Relaxed structures: ZrSn4S10

In ZrSn4S10, every Zr atom was replaced by Ti or Hf. Each began in the structure of ZrSn4S10, and the atoms and the lattice relaxed within its symmetry.

HfSn4S10 (P-3m1), relaxed in PBE+D3(BJ) (VASP):
{"group": "P-3m1", "cell": {"a": 3.652, "c": 28.993}, "sites": [["Hf", "1b", 0, 0, 0.5], ["S", "2d", "1/3", "2/3", 0.1515], ["S", "2d", "1/3", "2/3", 0.3521], ["S", "2d", "1/3", "2/3", 0.5493], ["S", "2d", "1/3", "2/3", 0.7502], ["S", "2d", "1/3", "2/3", 0.9508], ["Sn", "2c", 0, 0, 0.1004], ["Sn", "2c", 0, 0, 0.301]]}
